Crystal record: Ru2CoNiSi8 (Cm)

The starting structure is that of NiSi2 (Fm-3m), with 1/2 of the Ni replaced by Ru and 1/4 of the Ni replaced by Co in one ordered arrangement.

We optimised the atoms and lattice with plane-wave PBEsol in GPAW, keeping the symmetry. For comparison we relaxed it with the machine-learned potential PET-OMat-S.

Computing times, on virtual CPUs of a shared server
Method | k-points | One run
PBEsol (GPAW) | 9×9×5 | 4.1 min on 8 CPUs
PET-OMat-S | n/a | under 1 s on 1 CPU
One run is the wall time to compute the 12-atom cell from scratch, at fixed geometry with those k-points, plus any analysis of its bands, orbitals and charges, which differs between methods.

The density of states is a broadened average over interpolated bands, and can be 20% or more from the value at the Fermi level itself. The properties listed below are for a state with no moment on Co or Ni.

The crystal is monoclinic, Cm (No. 8), with a = 12.453 Å, b = 3.763 Å, c = 6.979 Å, β = 95.0°. Its sites are Si 2a (0.9290, 0, 0.290), 2a (0.8082, 0, 0.956), 2a (0.4397, 0, 0.790), 2a (0.3187, 0, 0.464), 2a (0.1819, 0, 0.060), 2a (0.0722, 0, 0.689), 2a (0.7053, 0, 0.612), 2a (0.5458, 0, 0.139); Co 2a (0.2581, 0, 0.778); Ni 2a (0.9923, 0, 0.973); Ru 2a (0.5185, 0, 0.473), 2a (0.7303, 0, 0.277).

Method | Formation energy (eV/atom) | Volume per atom (Å³) | Bulk modulus (GPa) | Density of states within 0.4 eV of E_F (states/eV per atom)
PBEsol | −0.481 | 13.58 | n/a | 0.29
PET-OMat-S | −0.404 | 13.88 | 161 | n/a

It has no band gap in PBEsol.

At 0 K, PET-OMat-S finds it unstable, with imaginary vibration in a supercell of 48 atoms (down to 54i cm⁻¹).